Crystal record: Gd2GaAlO6 (R-3)

This crystal was built from In2GaAlO6 (R3; itself made from Ga2O3 by substitution) by replacing In by Gd.

The geometry is from PBE (our DFT code, 420 eV cutoff) under symmetry constraints. Single-point runs followed with the hybrid HSEsol (our DFT code) and PBEsol+U (VASP; U = 6 eV on Gd f).

Computing times, on virtual CPUs of a shared Intel Xeon (Granite Rapids) server
Method | k-points | One run
PBE (our DFT code) | 6×6×6 | 2.5 min on 1 CPU
PBEsol+U (VASP) | 6×6×6 | not given
HSEsol (our DFT code) | 4×4×4 | 1.9 min on 4 CPUs
One run is the wall time to compute the 10-atom cell from scratch, at fixed geometry with those k-points, plus any analysis of its bands, orbitals and charges, which differs between methods.

PBE: Without U the 4f levels lie too near the Fermi level. HSEsol: An open 4f shell can settle in one of several states, which need not be the lowest. PBEsol+U: The 4f electrons are frozen in the core as in Lu3+, so there are no 4f levels or moments; an open 4f shell can settle in one of several states. Bulk Gd2GaAlO6 was computed with parallel spins. At its relaxed geometry under PBE, the lower of two antiparallel starts ends within 15 meV per magnetic atom, so the true order is left open.

data_Gd2GaAlO6
_symmetry_space_group_name_H-M 'R-3'
_symmetry_Int_Tables_number 148
_cell_length_a 5.43
_cell_length_b 5.43
_cell_length_c 12.989
_cell_angle_alpha 90
_cell_angle_beta 90
_cell_angle_gamma 120
loop_
_atom_site_label
_atom_site_fract_x
_atom_site_fract_y
_atom_site_fract_z
O1 0.2512 0.3423 0.084
Al1 0 0 0.5
Ga1 0 0 0
Gd1 0 0 0.2522

Property | Method and value
Band gap (eV) | PBE gives 3.02, HSEsol gives 6.27, PBEsol+U gives 4.52
Formation energy (eV/atom) | PBE gives −2.912
Spin moment per atom (μB) | PBE gives 1.40, HSEsol gives 1.40, PBEsol+U gives 1.40
Volume per atom (Å³) | PBE gives 11.05
Harmonic-mean electron mass (m_e) | PBEsol+U gives 0.476
Harmonic-mean hole mass (m_e) | PBEsol+U gives 1.04

In PBE the valence edge is mainly O p; the conduction edge is mainly Gd f.

At 0 K, PBE finds a vibration that is very soft or unstable.